Ca2MnGeSi2 (Fddd)

The starting structure is that of LiSr2Si3 (Fddd), with Li replaced by Mn, the Si on one of its sites replaced by Ge, and Sr replaced by Ca.

Method
VASP relaxed the atoms and the lattice in PBE, with PBE PAW potentials (Si, Ca_pv, Mn_pv, Ge_d), a 520 eV cutoff, Gaussian smearing of 0.1 eV and 4×4×4 k-points along the computed cell's own vectors. The spins are collinear and spin–orbit coupling is left out, so no moment has an orbital part. An atom's moment is the part within a sphere round it, so the atoms' moments needn't add up to the cell's. In a test, such moments on V to Ni lay typically 0.2 to 0.4 μB from measured ordered moments. In a test, a search of spin orders like the one below ended with antiparallel spins for three in four known antiferromagnets, and with parallel ones for seven in eight ferromagnets.

Computing times, on virtual CPUs of a shared Intel Xeon server
Method | k-points | Work | Runs | Total CPU time
PBE (VASP) | 4×4×4 | 1 cell of 24 atoms, relaxed | 4 | 4.1 h
A total includes any relaxation, mostly from another method's geometry, and further runs for band edges, spin states, other properties or references, whose cells and meshes can differ.

The PBE formation energy is against the pure elements, each relaxed by the same method, and has no fitted corrections. In a test on known compounds, such values lay typically 0.05 eV per atom from measured enthalpies, and over 0.18 in one case of ten. It doesn't show whether the crystal is stable against other compounds.

Structure
The crystal is orthorhombic, Fddd (No. 70, origin choice 1), with a = 8.356 Å, b = 14.426 Å, c = 17.124 Å. These and the sites are of the conventional cell, and the computed one has 24 atoms.

Element | Site | Position | Spin moment in PBE (μB)
Si | 32h | 0.2462, 0.0823, 0.5018 | −0.02
Ca | 16g | 0, 0, 0.3750 | −0.02
Ca | 16g | 0, 0, 0.1232 | 0.02
Mn | 16f | 0, 0.3367, 0 | 3.25
Ge | 16f | 0, 0.1688, 0 | −0.02

Results
Net spin moment of the 24-atom cell: PBE gives 13.98 μB
Formation energy: PBE gives −0.331 eV/atom
Volume: PBE gives 21.50 Å³ per atom

In PBE the state given has parallel spins, and no gap or one of under 0.1 eV. Its spins started with sizes of 4 μB on Mn. The crystal was first relaxed from a start with parallel spins, and two other patterns of signs were then tried at that geometry. The first state is the one given. The nearest other had antiparallel spins that cancel, and lay 7 meV per atom of Mn above it. So small a difference leaves the true order open. The relaxation kept the symmetry of the atoms and their starting spins. Any distortions of under 0.02 Å were then averaged out.